Crystal record: ZrPtNiZn (I-4m2)

This crystal was derived from HfPtNiZn (F-43m) by replacing Hf by Zr.

Our DFT code relaxed the cell in r2SCAN, with our DFT code's soft PAW datasets, plane waves to 500 eV, Gaussian smearing of 0.1 eV. A copy was also relaxed with the hybrid HSE06 (our DFT code) and PBEsol (our DFT code).

Computing times, on virtual CPUs of a shared AMD EPYC server
Method | k-points | One run
r2SCAN (our DFT code) | 10×10×10 | 92 s on 1 CPU
PBEsol (our DFT code) | 10×10×10 | 28 s on 1 CPU
TPSS (VASP) | 10×10×10 | not given
MS-B86bl (VASP) | 10×10×10 | not given
HSE06 (our DFT code) | 8×8×8 | 72 s on 4 CPUs
HSEsol (our DFT code) | 8×8×8 | 45 s on 4 CPUs
RPA@r2SCAN (VASP) | n/a | not given
PBEsol+DMFT (w2dynamics) | 16×16×16 | not given
One run is the wall time to compute the 4-atom cell from scratch, at fixed geometry with those k-points, plus any analysis of its bands, orbitals and charges, which differs between methods. The RPA's time for a cell covers about twenty starts of its program, on the primitive cell and several k-meshes, which count as one run. DMFT's k-points and times are for primitive cells, which can have fewer atoms, and one run covers its bands and all the iterations of its loop.

To within 0.02 Å, the relaxed crystal has the higher symmetry F-43m. In a test of crystals so near a higher symmetry, about one in twenty had stopped over 1 meV per atom short of its minimum. The properties listed below are for a state with no moment on Ni. The Fermi velocity is from interpolated bands, which at times puts it 10 to 20% too low. HSE06 tends to make a metal's bands too wide and its moments too large, so a GGA is often nearer to measurement. The density of states is a broadened average over interpolated bands, and can be 20% or more from the value at the Fermi level itself.

Property | Method and value
Formation energy (eV/atom) | r2SCAN gives −0.655, HSE06 gives −0.700, PBEsol gives −0.624
Volume per atom (Å³) | r2SCAN gives 15.33, HSE06 gives 15.38, PBEsol gives 15.06
Bulk modulus (GPa) | HSE06 gives 166, PBEsol gives 176
Density of states at E_F (states/eV per atom) | r2SCAN gives 0.60, HSE06 gives 0.50, PBEsol gives 0.63
Highest phonon at Γ (cm⁻¹) | r2SCAN gives 205, HSE06 gives 203, PBEsol gives 206
Mean Fermi velocity (10⁵ m/s) | r2SCAN gives 4.8, HSE06 gives 5.7, PBEsol gives 4.5

It has no band gap in r2SCAN. It has none in HSE06 or HSEsol either. Dynamical mean-field theory (PBEsol+DMFT in w2dynamics; U = 8.5 eV and J = 0.93 eV on Ni d) describes the paramagnet at 600 K. Such results depend on U and J. The paramagnet is a Fermi liquid. It has a mass enhancement of 1.2 and no large unscreened d moment.

At 0 K, r2SCAN finds no imaginary vibration at the zone centre, though the machine-learned potential PET-OMat-S finds almost no stiffness against one strain. The RPA's numerical error is about 5 meV per atom in a crystal with a clear gap and 15 in one without, or at times three times that, so it doesn't resolve smaller differences. Its formation energies count from magnetic elements whose own energies can be 0.1 to 0.2 eV per atom off. In RPA@r2SCAN (VASP), at the r2SCAN geometry, this crystal's formation energy from the elements is −0.649 eV/atom.

data_ZrPtNiZn
_symmetry_space_group_name_H-M 'I-4m2'
_symmetry_Int_Tables_number 119
_cell_length_a 4.426
_cell_length_b 4.426
_cell_length_c 6.26
_cell_angle_alpha 90
_cell_angle_beta 90
_cell_angle_gamma 90
loop_
_atom_site_label
_atom_site_fract_x
_atom_site_fract_y
_atom_site_fract_z
Ni1 0 0.5 0.25
Zn1 0 0 0.5
Zr1 0 0 0
Pt1 0.5 0 0.25